Relaxed structures: Cd4CuGaO6

Hydrostatic pressure was applied to Cd4CuGaO6. The atoms and the lattice relaxed at each pressure.

Cd4CuGaO6 (P2/m), at 1.5 GPa, relaxed in PBEsol (VASP):
{"group": "P2/m", "cell": {"a": 5.533, "b": 3.252, "c": 7.946, "beta": 92.94}, "sites": [["Cd", "2m", 0.3456, 0, 0.6686], ["Cd", "2n", 0.1486, 0.5, 0.3158], ["Cu", "1a", 0, 0, 0], ["Ga", "1e", 0.5, 0.5, 0], ["O", "1c", 0, 0, 0.5], ["O", "1h", 0.5, 0.5, 0.5], ["O", "2m", 0.3256, 0, 0.1284], ["O", "2n", 0.2215, 0.5, 0.8463]]}

Cd4CuGaO6 (P2/m), at 3 GPa, relaxed in PBEsol (VASP):
{"group": "P2/m", "cell": {"a": 5.524, "b": 3.227, "c": 7.918, "beta": 92.34}, "sites": [["Cd", "2m", 0.3423, 0, 0.6695], ["Cd", "2n", 0.1512, 0.5, 0.316], ["Cu", "1a", 0, 0, 0], ["Ga", "1e", 0.5, 0.5, 0], ["O", "1c", 0, 0, 0.5], ["O", "1h", 0.5, 0.5, 0.5], ["O", "2m", 0.3304, 0, 0.1302], ["O", "2n", 0.2152, 0.5, 0.8507]]}

Cd4CuGaO6 (P2/m), at 4.5 GPa, relaxed in PBEsol (VASP):
{"group": "P2/m", "cell": {"a": 5.519, "b": 3.204, "c": 7.89, "beta": 91.86}, "sites": [["Cd", "2m", 0.3392, 0, 0.6702], ["Cd", "2n", 0.1533, 0.5, 0.3159], ["Cu", "1a", 0, 0, 0], ["Ga", "1e", 0.5, 0.5, 0], ["O", "1c", 0, 0, 0.5], ["O", "1h", 0.5, 0.5, 0.5], ["O", "2m", 0.3355, 0, 0.132], ["O", "2n", 0.2097, 0.5, 0.8546]]}

Cd4CuGaO6 (P2/m), at 6 GPa, relaxed in PBEsol (VASP):
{"group": "P2/m", "cell": {"a": 5.668, "b": 3.117, "c": 7.805, "beta": 90.81}, "sites": [["Cd", "2m", 0.32, 0, 0.3288], ["Cd", "2n", 0.1661, 0.5, 0.6854], ["Cu", "1a", 0, 0, 0], ["Ga", "1e", 0.5, 0.5, 0], ["O", "1c", 0, 0, 0.5], ["O", "1h", 0.5, 0.5, 0.5], ["O", "2m", 0.3719, 0, 0.8535], ["O", "2n", 0.1884, 0.5, 0.123]]}
